Computed properties of Ti2MnFe (Pm-3m)

This crystal was modelled from Ti2MnFe (Fm-3m) by rearranging the Mn and Fe atoms into a pattern of space group Pm-3m.

How was it computed?
The geometry is from PBEsol (VASP, 500 eV cutoff) under symmetry constraints. Single-point runs followed with the hybrid HISS (our DFT code).

Computing times, on virtual CPUs of a shared AMD EPYC server
Method | k-points | One run
PBEsol (VASP) | 5×5×5 | not given
r2SCAN (our DFT code) | 5×5×5 | 78 s on 1 CPU
HISS (our DFT code) | 5×5×5 | 65 s on 12 CPUs
PBEsol+DMFT (w2dynamics) | 8×8×8 | not given
One run is the wall time to compute the 16-atom cell from scratch, at fixed geometry with those k-points, plus any analysis of its bands, orbitals and charges, which differs between methods. DMFT's k-points and times are for primitive cells, which can have fewer atoms, and one run covers its bands and all the iterations of its loop.

The formation energy's elemental references include antiferromagnetic fcc Mn. The orbital moments come from the runs for the magnetic anisotropy, which add spin-orbit coupling to each method's collinear density on a finer k-mesh than the one listed (in the first method, 8×8×8), with the spins along a cube axis. The element is Mn. Such a moment is a mean over its atoms, is positive along an atom's spin, and counts only what lies near the atom, in a way that differs between programs. In tests, PBEsol's were about right for Ni, but 25 to 40% below the measured ones for Fe and Co. HISS tends to make a metal's bands too wide and its moments too large, so a GGA is often nearer to measurement. HISS is a doubly range-separated hybrid on PBE, with exact exchange only at middle range. The spins were started parallel, and another order may lie lower.

Where are the atoms?
data_Ti2MnFe
_symmetry_space_group_name_H-M 'Pm-3m'
_symmetry_Int_Tables_number 221
_cell_length_a 5.854
_cell_length_b 5.854
_cell_length_c 5.854
_cell_angle_alpha 90
_cell_angle_beta 90
_cell_angle_gamma 90
loop_
_atom_site_label
_atom_site_fract_x
_atom_site_fract_y
_atom_site_fract_z
Ti1 0.2501 0.2501 0.2501
Mn1 0 0 0.5
Fe1 0.5 0.5 0.5
Fe2 0 0.5 0.5
Mn2 0 0 0

What does the calculation predict?
Property | Method and value
Formation energy (eV/atom) | PBEsol gives −0.391
Spin moment per atom (μB) | PBEsol gives 0.13, HISS gives 0.17
Volume per atom (Å³) | PBEsol gives 12.54
Orbital moment of the most magnetic element (μB) | PBEsol gives 0.012

It has no band gap in PBEsol, and the states at the Fermi level are mainly Mn d and Fe d. It has none in HISS either. The hybrid HSE06 in our DFT code has no result, as its electronic state failed the program's own checks. Dynamical mean-field theory (PBEsol+DMFT in w2dynamics; U = 6.6 eV and J = 0.82 eV on Fe d; U = 6 eV and J = 0.76 eV on Mn d; U = 3.7 eV and J = 0.57 eV on Ti d) describes the paramagnet at 600 K. Such results depend on U and J. The paramagnet is a Fermi liquid. It has a mass enhancement of 1.4 and no large unscreened d moment.

What is known of its stability?
At 0 K, LDA in our DFT code finds no imaginary vibration at the zone centre.